Crystal record: Ca2YCr3O8 (P4/mmm)

The starting structure is that of Sr2YFe3O8 (P4/mmm), with Fe replaced by Cr, and Sr replaced by Ca.

Method
VASP relaxed the atoms and the lattice in PBE+U, with PBE PAW potentials (O, Ca_pv, Cr_pv, Y_sv), a 520 eV cutoff, Gaussian smearing of 0.05 eV, U = 3.7 eV on Cr d and 4×4×4 k-points along the computed cell's own vectors. r2SCAN was run once at that geometry, with no U, from the same starting spins. Its potential for Cr has the 3p shell in the core. The spins are collinear and spin–orbit coupling is left out, so no moment has an orbital part. An atom's moment is the part within a sphere round it, so the atoms' moments needn't add up to the cell's. In a test, such moments on V to Ni lay typically 0.2 to 0.4 μB from measured ordered moments. In a test, a search of spin orders like the one below ended with antiparallel spins for three in four known antiferromagnets, and with parallel ones for seven in eight ferromagnets.

Computing times, on virtual CPUs of a shared Intel Xeon server
Method | k-points | Work | Runs | Total CPU time
PBE+U (VASP) | 4×4×4 | 1 cell of 28 atoms, relaxed | 8 | 4.9 h
r2SCAN (VASP) | 4×4×4 | 1 cell of 28 atoms, fixed geometry | 1 | 95 min
A total includes any relaxation, mostly from another method's geometry, and further runs for band edges, spin states, other properties or references, whose cells and meshes can differ.

A machine-learned potential finds that the relaxed structure, once disturbed, distorts and gains about 21 meV per atom or more. The PBE+U formation energy is against the pure elements, each relaxed by the same method but with no U on Cr. It includes the fitted corrections of Wang et al. (2021) that the Materials Project uses: −0.687 eV for each O and −1.999 eV for each Cr. In a test on known compounds, such values lay typically 0.05 eV per atom from measured enthalpies, and over 0.18 in one case of ten. It doesn't show whether the crystal is stable against other compounds.

Structure
The crystal is tetragonal (P4/mmm). Its 28-atom cell in POSCAR format:
Ca2YCr3O8
1.0
-3.8633 -3.8633 0
-3.8633 3.8633 0
-3.8633 0 -11.6669
O Ca Cr Y
16 4 6 2
Direct
0.0875 0.0875 0.8251
0.4125 0.4125 0.1749
0.9396 0.4396 0.6207
0.0604 0.5604 0.3793
0.9396 0.9396 0.6207
0.0604 0.0604 0.3793
0.75 0.25 0
0.75 0.75 0
0.5875 0.5875 0.8251
0.9125 0.9125 0.1749
0.4396 0.9396 0.6207
0.5604 0.0604 0.3793
0.4396 0.4396 0.6207
0.5604 0.5604 0.3793
0.25 0.75 0
0.25 0.25 0
0.5691 0.0691 0.8617
0.9309 0.4309 0.1383
0.0691 0.5691 0.8617
0.4309 0.9309 0.1383
0.1681 0.1681 0.6637
0.3319 0.3319 0.3363
0 0 0
0.6681 0.6681 0.6637
0.8319 0.8319 0.3363
0.5 0.5 0
0.75 0.25 0.5
0.25 0.75 0.5

Spin moments in μB, in the same order of atoms:
PBE+U: 0.04 −0.04 0.00 0.00 0.00 0.00 0.00 0.00 −0.04 0.04 0.00 0.00 0.00 0.00 0.00 0.00 0.00 0.00 0.00 0.00 2.82 −2.82 −2.84 −2.82 2.82 2.84 0.00 0.00
r2SCAN: 0.06 −0.06 0.00 0.00 0.00 0.00 0.00 0.00 −0.06 0.06 0.00 0.00 0.00 0.00 0.00 0.00 0.00 0.00 0.00 0.00 2.69 −2.69 −2.70 −2.69 2.69 2.70 0.00 0.00

Results
Net spin moment of the 28-atom cell: PBE+U gives 0.00 μB, r2SCAN gives 0.00 μB
Formation energy: PBE+U gives −2.798 eV/atom
Volume: PBE+U gives 12.44 Å³ per atom

In PBE+U the state given has antiparallel spins that cancel, and a gap at the computed k-points. Its spins started with sizes of 4 μB on Cr. The cell was doubled to hold this order. The crystal was first relaxed from a start with parallel spins, and two other patterns of signs were then tried at that geometry. The lower lay 30 meV per atom of Cr below the first state, so it was relaxed in its turn and is the one given. The first had parallel spins, with a net moment of 18.00 μB for this cell. An order that wasn't tried may lie lower. The relaxation kept the symmetry of the atoms and their starting spins. Any distortions of under 0.02 Å were then averaged out.